Relaxed structures: PtTe2

In PtTe2, one Pt atom in 9 was replaced by Co or Pb. All runs used one cell of 27 atoms, in which the atoms and the lattice relaxed.

Co substituting for Pt in PtTe2 (P-3m1), 1 in 9, relaxed in r2SCAN:
{"group": "R-3m", "cell": {"a": 12.059, "c": 16.72}, "sites": [["Co", "3a", 0, 0, 0], ["Pt", "6c", 0, 0, 0.3325], ["Pt", "18f", 0, 0.3312, 0], ["Te", "18h", 0.1057, 0.2115, 0.9204], ["Te", "18h", 0.1102, 0.5551, 0.9176], ["Te", "18h", 0.1103, 0.5551, 0.2523]]}

Co substituting for Pt in PtTe2 (P-3m1), 1 in 9, relaxed in PBEsol (doubtful: it relaxed to a cell whose proportions differ from the given one's by over 8%):
{"group": "R-3m", "cell": {"a": 12.051, "c": 15.449}, "sites": [["Co", "3a", 0, 0, 0], ["Pt", "6c", 0, 0, 0.3333], ["Pt", "18f", 0, 0.3309, 0], ["Te", "18h", 0.105, 0.2101, 0.9153], ["Te", "18h", 0.1097, 0.5549, 0.2463], ["Te", "18h", 0.1105, 0.5552, 0.9126]]}

Co substituting for Pt in PtTe2 (P-3m1), 1 in 9, relaxed in HSE06:
{"group": "R-3m", "cell": {"a": 12.022, "c": 16.354}, "sites": [["Co", "3a", 0, 0, 0], ["Pt", "6c", 0, 0, 0.3325], ["Pt", "18f", 0, 0.3311, 0], ["Te", "18h", 0.1059, 0.2119, 0.9192], ["Te", "18h", 0.1102, 0.5551, 0.2516], ["Te", "18h", 0.1102, 0.5551, 0.9169]]}

Pb substituting for Pt in PtTe2 (P-3m1), 1 in 9, relaxed in r2SCAN:
{"group": "R-3m", "cell": {"a": 12.203, "c": 17.149}, "sites": [["Pb", "3a", 0, 0, 0], ["Pt", "6c", 0, 0, 0.3319], ["Pt", "18f", 0, 0.3363, 0], ["Te", "18h", 0.0904, 0.5452, 0.578], ["Te", "18h", 0.1106, 0.2211, 0.5877], ["Te", "18h", 0.1106, 0.5553, 0.9195]]}

Pb substituting for Pt in PtTe2 (P-3m1), 1 in 9, relaxed in PBEsol (doubtful: it relaxed to a cell whose proportions differ from the given one's by over 8%):
{"group": "R-3m", "cell": {"a": 12.242, "c": 15.734}, "sites": [["Pb", "3a", 0, 0, 0], ["Pt", "6c", 0, 0, 0.3328], ["Pt", "18f", 0, 0.3365, 0], ["Te", "18h", 0.0915, 0.5457, 0.5746], ["Te", "18h", 0.1104, 0.2207, 0.5807], ["Te", "18h", 0.1108, 0.2217, 0.2473]]}

Pb substituting for Pt in PtTe2 (P-3m1), 1 in 9, relaxed in HSE06:
{"group": "R-3m", "cell": {"a": 12.159, "c": 16.872}, "sites": [["Pb", "3a", 0, 0, 0], ["Pt", "6c", 0, 0, 0.3312], ["Pt", "18f", 0, 0.3361, 0], ["Te", "18h", 0.0911, 0.5455, 0.5772], ["Te", "18h", 0.1104, 0.5552, 0.9189], ["Te", "18h", 0.1105, 0.2209, 0.588]]}
